Orthorhombic Hf6Nb2MoIn3 from first principles

Hf6Nb2MoIn3 was derived from Hf2CrIn (P4/mmm) by replacing 66.7% of the Cr by Nb in an ordered pattern, then replacing Cr by Mo.

Structure relaxed by PBEsol in a DFT program. Relaxed separately: the hybrid HSE06, the machine-learned potential PET-OMat-S and r2SCAN.

Computing times, on virtual CPUs of a shared AMD EPYC server
Method | k-points | One run
PBEsol | 6×5×6 | 84 s on 1 CPU
r2SCAN | 6×5×6 | 1.9 min on 1 CPU
HSE06 | 6×5×6 | 69 s on 12 CPUs
PET-OMat-S | n/a | under 1 s on 1 CPU
PBEsol+DMFT (w2dynamics) | 8×6×8 | not given
One run is the wall time to compute the 12-atom cell from scratch, at fixed geometry with those k-points, plus any analysis of its bands, orbitals and charges, which differs between methods. DMFT's k-points and times are for primitive cells, which can have fewer atoms, and one run covers its bands and all the iterations of its loop.

HSE06 tends to make a metal's bands too wide and its moments too large, so a GGA is often nearer to measurement. The density of states is a broadened average over interpolated bands, and can be 20% or more from the value at the Fermi level itself.

data_Hf6Nb2MoIn3
_symmetry_space_group_name_H-M 'Cmmm'
_symmetry_Int_Tables_number 65
_cell_length_a 4.9
_cell_length_b 14.678
_cell_length_c 6.671
_cell_angle_alpha 90
_cell_angle_beta 90
_cell_angle_gamma 90
loop_
_atom_site_label
_atom_site_fract_x
_atom_site_fract_y
_atom_site_fract_z
Nb1 0 0.1686 0
Mo1 0 0.5 0
In1 0 0.1678 0.5
In2 0 0.5 0.5
Hf1 0 0.3364 0.2297
Hf2 0 0 0.227

Formation energy (eV/atom): PBEsol gives −0.185, HSE06 gives −0.204, PET-OMat-S gives −0.161, r2SCAN gives −0.213
Volume per atom (Å³): PBEsol gives 19.99, HSE06 gives 20.70, PET-OMat-S gives 20.81, r2SCAN gives 20.57
Bulk modulus (GPa): PBEsol gives 123, PET-OMat-S gives 111, r2SCAN gives 121
Density of states within 0.4 eV of E_F (states/eV per atom): PBEsol gives 0.81, HSE06 gives 0.57, r2SCAN gives 0.75
Shear modulus (GPa): PBEsol gives 56, PET-OMat-S gives 48, r2SCAN gives 58
Debye temperature from elasticity (K): PBEsol gives 268, PET-OMat-S gives 249, r2SCAN gives 273
Highest phonon at Γ (cm⁻¹): PBEsol gives 195, PET-OMat-S gives 183, r2SCAN gives 197

It has no band gap in PBEsol, and the states at the Fermi level are mainly Hf d and Nb d. It has none in HSE06 either. Dynamical mean-field theory (PBEsol+DMFT in w2dynamics; U = 3.2 eV and J = 0.53 eV on Mo d; U = 3 eV and J = 0.48 eV on Nb d) describes the paramagnet at 600 K. Such results depend on U and J. The paramagnet is a Fermi liquid. It has a mass enhancement of 1.0 and no large unscreened d moment.

At 0 K, PBEsol finds no imaginary vibration at the zone centre.